Relaxed structures: Ta4W2Mo3

In Ta4W2Mo3, every Mo atom was replaced by Ti or Ru. Each began in the structure of Ta4W2Mo3, and the atoms and the lattice relaxed within its symmetry.

Ta4W2Mo3 (P-3m1), relaxed in LDA (VASP):
{"group": "P-3m1", "cell": {"a": 4.485, "c": 8.285}, "sites": [["Mo", "1a", 0, 0, 0], ["Mo", "2d", "1/3", "2/3", 0.4504], ["Ta", "2c", 0, 0, 0.33], ["Ta", "2d", "1/3", "2/3", 0.1107], ["W", "2d", "1/3", "2/3", 0.7732]]}

Ta4W2Mo3 (P-3m1), relaxed in MS0 (VASP):
{"group": "P-3m1", "cell": {"a": 4.509, "c": 8.342}, "sites": [["Mo", "1a", 0, 0, 0], ["Mo", "2d", "1/3", "2/3", 0.4505], ["Ta", "2c", 0, 0, 0.3293], ["Ta", "2d", "1/3", "2/3", 0.1107], ["W", "2d", "1/3", "2/3", 0.7733]]}

Ta4W2Ti3 (P-3m1), relaxed in PBEsol (our DFT code):
{"group": "P-3m1", "cell": {"a": 4.549, "c": 8.365}, "sites": [["Ta", "2c", 0, 0, 0.3321], ["Ta", "2d", "1/3", "2/3", 0.1127], ["Ti", "1a", 0, 0, 0], ["Ti", "2d", "1/3", "2/3", 0.4585], ["W", "2d", "1/3", "2/3", 0.7823]]}

Ta4W2Ti3 (P-3m1), relaxed in LDA (VASP):
{"group": "P-3m1", "cell": {"a": 4.516, "c": 8.292}, "sites": [["Ta", "2c", 0, 0, 0.3325], ["Ta", "2d", "1/3", "2/3", 0.1125], ["Ti", "1a", 0, 0, 0], ["Ti", "2d", "1/3", "2/3", 0.4578], ["W", "2d", "1/3", "2/3", 0.7814]]}

Ta4W2Ti3 (P-3m1), relaxed in MS0 (VASP):
{"group": "P-3m1", "cell": {"a": 4.56, "c": 8.352}, "sites": [["Ta", "2c", 0, 0, 0.3326], ["Ta", "2d", "1/3", "2/3", 0.1123], ["Ti", "1a", 0, 0, 0], ["Ti", "2d", "1/3", "2/3", 0.4569], ["W", "2d", "1/3", "2/3", 0.7831]]}

Ta4W2Ti3 (P-3m1), relaxed in r2SCAN+SOC (our DFT code):
{"group": "P-3m1", "cell": {"a": 4.59, "c": 8.429}, "sites": [["Ta", "2c", 0, 0, 0.3318], ["Ta", "2d", "1/3", "2/3", 0.1124], ["Ti", "1a", 0, 0, 0], ["Ti", "2d", "1/3", "2/3", 0.461], ["W", "2d", "1/3", "2/3", 0.7836]]}

Ta4W2Ru3 (P-3m1), relaxed in PBEsol (our DFT code):
{"group": "P-3m1", "cell": {"a": 4.475, "c": 8.178}, "sites": [["Ru", "1a", 0, 0, 0], ["Ru", "2d", "1/3", "2/3", 0.4321], ["Ta", "2c", 0, 0, 0.3356], ["Ta", "2d", "1/3", "2/3", 0.1128], ["W", "2d", "1/3", "2/3", 0.7734]]}

Ta4W2Ru3 (P-3m1), relaxed in LDA (VASP):
{"group": "P-3m1", "cell": {"a": 4.451, "c": 8.132}, "sites": [["Ru", "1a", 0, 0, 0], ["Ru", "2d", "1/3", "2/3", 0.4322], ["Ta", "2c", 0, 0, 0.336], ["Ta", "2d", "1/3", "2/3", 0.1127], ["W", "2d", "1/3", "2/3", 0.7734]]}

Ta4W2Ru3 (P-3m1), relaxed in MS0 (VASP):
{"group": "P-3m1", "cell": {"a": 4.472, "c": 8.186}, "sites": [["Ru", "1a", 0, 0, 0], ["Ru", "2d", "1/3", "2/3", 0.4313], ["Ta", "2c", 0, 0, 0.3358], ["Ta", "2d", "1/3", "2/3", 0.113], ["W", "2d", "1/3", "2/3", 0.7739]]}

Ta4W2Ru3 (P-3m1), relaxed in r2SCAN+SOC (our DFT code):
{"group": "P-3m1", "cell": {"a": 4.495, "c": 8.233}, "sites": [["Ru", "1a", 0, 0, 0], ["Ru", "2d", "1/3", "2/3", 0.4308], ["Ta", "2c", 0, 0, 0.3353], ["Ta", "2d", "1/3", "2/3", 0.1131], ["W", "2d", "1/3", "2/3", 0.7735]]}

Ta4W2Ti3 (P-3m1), held on the lattice of Ta4W2Mo3, relaxed in r2SCAN (our DFT code):
{"group": "P-3m1", "cell": {"a": 4.538, "c": 8.376}, "sites": [["Ta", "2c", 0, 0, 0.3323], ["Ta", "2d", "1/3", "2/3", 0.1128], ["Ti", "1a", 0, 0, 0], ["Ti", "2d", "1/3", "2/3", 0.4601], ["W", "2d", "1/3", "2/3", 0.7829]]}

Ta4W2Ti3 (P-3m1), held on the lattice of Ta4W2Mo3, relaxed in PBEsol (our DFT code):
{"group": "P-3m1", "cell": {"a": 4.509, "c": 8.33}, "sites": [["Ta", "2c", 0, 0, 0.3323], ["Ta", "2d", "1/3", "2/3", 0.1128], ["Ti", "1a", 0, 0, 0], ["Ti", "2d", "1/3", "2/3", 0.4578], ["W", "2d", "1/3", "2/3", 0.7815]]}

Ta4W2Ti3 (P-3m1), held on the lattice of Ta4W2Mo3, relaxed in LDA (VASP):
{"group": "P-3m1", "cell": {"a": 4.484, "c": 8.286}, "sites": [["Ta", "2c", 0, 0, 0.3328], ["Ta", "2d", "1/3", "2/3", 0.1125], ["Ti", "1a", 0, 0, 0], ["Ti", "2d", "1/3", "2/3", 0.4574], ["W", "2d", "1/3", "2/3", 0.7809]]}

Ta4W2Ti3 (P-3m1), held on the lattice of Ta4W2Mo3, relaxed in MS0 (VASP):
{"group": "P-3m1", "cell": {"a": 4.509, "c": 8.341}, "sites": [["Ta", "2c", 0, 0, 0.3328], ["Ta", "2d", "1/3", "2/3", 0.1127], ["Ti", "1a", 0, 0, 0], ["Ti", "2d", "1/3", "2/3", 0.4566], ["W", "2d", "1/3", "2/3", 0.7821]]}

Ta4W2Ti3 (P-3m1), held on the lattice of Ta4W2Mo3, relaxed in r2SCAN+SOC (our DFT code):
{"group": "P-3m1", "cell": {"a": 4.541, "c": 8.368}, "sites": [["Ta", "2c", 0, 0, 0.332], ["Ta", "2d", "1/3", "2/3", 0.1127], ["Ti", "1a", 0, 0, 0], ["Ti", "2d", "1/3", "2/3", 0.46], ["W", "2d", "1/3", "2/3", 0.7827]]}
